Relaxed structures: LaZn2GeC

Biaxial strain was applied to LaZn2GeC in the (001) plane. Positive strain is tensile. Indices refer to the conventional cell of the ordered crystal (Cmcm). The atoms and the rest of the lattice relaxed, so that the only stress is the imposed one.

LaZn2GeC (Cmcm), -0.8% biaxial strain in the (001) plane, relaxed in r2SCAN (VASP):
{"group": "Cmcm", "cell": {"a": 3.918, "b": 12.066, "c": 7.347}, "sites": [["C", "4a", 0, 0, 0], ["Ge", "4c", 0, 0.2665, 0.25], ["La", "4c", 0, 0.4557, 0.75], ["Zn", "8f", 0, 0.1582, 0.5617]]}

LaZn2GeC (Cmcm), -0.8% biaxial strain in the (001) plane, relaxed in PBEsol (VASP):
{"group": "Cmcm", "cell": {"a": 3.886, "b": 11.919, "c": 7.295}, "sites": [["C", "4a", 0, 0, 0], ["Ge", "4c", 0, 0.2656, 0.75], ["La", "4c", 0, 0.4546, 0.25], ["Zn", "8f", 0, 0.1587, 0.0618]]}

LaZn2GeC (Cmcm), +0.8% biaxial strain in the (001) plane, relaxed in r2SCAN (VASP):
{"group": "Cmcm", "cell": {"a": 3.982, "b": 12.26, "c": 7.248}, "sites": [["C", "4a", 0, 0, 0], ["Ge", "4c", 0, 0.2672, 0.75], ["La", "4c", 0, 0.4552, 0.25], ["Zn", "8f", 0, 0.1564, 0.0626]]}

LaZn2GeC (Cmcm), +0.8% biaxial strain in the (001) plane, relaxed in PBEsol (VASP):
{"group": "Cmcm", "cell": {"a": 3.948, "b": 12.112, "c": 7.191}, "sites": [["C", "4a", 0, 0, 0], ["Ge", "4c", 0, 0.2665, 0.25], ["La", "4c", 0, 0.454, 0.75], ["Zn", "8f", 0, 0.1568, 0.5628]]}

LaZn2GeC (Cmcm), +1.6% biaxial strain in the (001) plane, relaxed in r2SCAN (VASP):
{"group": "Cmcm", "cell": {"a": 4.013, "b": 12.358, "c": 7.202}, "sites": [["C", "4a", 0, 0, 0], ["Ge", "4c", 0, 0.2676, 0.75], ["La", "4c", 0, 0.4549, 0.25], ["Zn", "8f", 0, 0.1555, 0.0629]]}

LaZn2GeC (Cmcm), +1.6% biaxial strain in the (001) plane, relaxed in PBEsol (VASP):
{"group": "Cmcm", "cell": {"a": 3.98, "b": 12.208, "c": 7.143}, "sites": [["C", "4a", 0, 0, 0], ["Ge", "4c", 0, 0.2669, 0.75], ["La", "4c", 0, 0.4537, 0.25], ["Zn", "8f", 0, 0.1559, 0.0631]]}

LaZn2GeC (Cmcm), +1.6% biaxial strain in the (001) plane, other dimensions held, relaxed in r2SCAN (VASP):
{"group": "Cmcm", "cell": {"a": 4.013, "b": 12.358, "c": 7.3}, "sites": [["C", "4a", 0, 0, 0], ["Ge", "4c", 0, 0.2672, 0.75], ["La", "4c", 0, 0.4557, 0.25], ["Zn", "8f", 0, 0.1556, 0.0627]]}

LaZn2GeC (Cmcm), +1.6% biaxial strain in the (001) plane, other dimensions held, relaxed in PBEsol (VASP):
{"group": "Cmcm", "cell": {"a": 3.98, "b": 12.208, "c": 7.241}, "sites": [["C", "4a", 0, 0, 0], ["Ge", "4c", 0, 0.2666, 0.75], ["La", "4c", 0, 0.4545, 0.25], ["Zn", "8f", 0, 0.156, 0.0629]]}
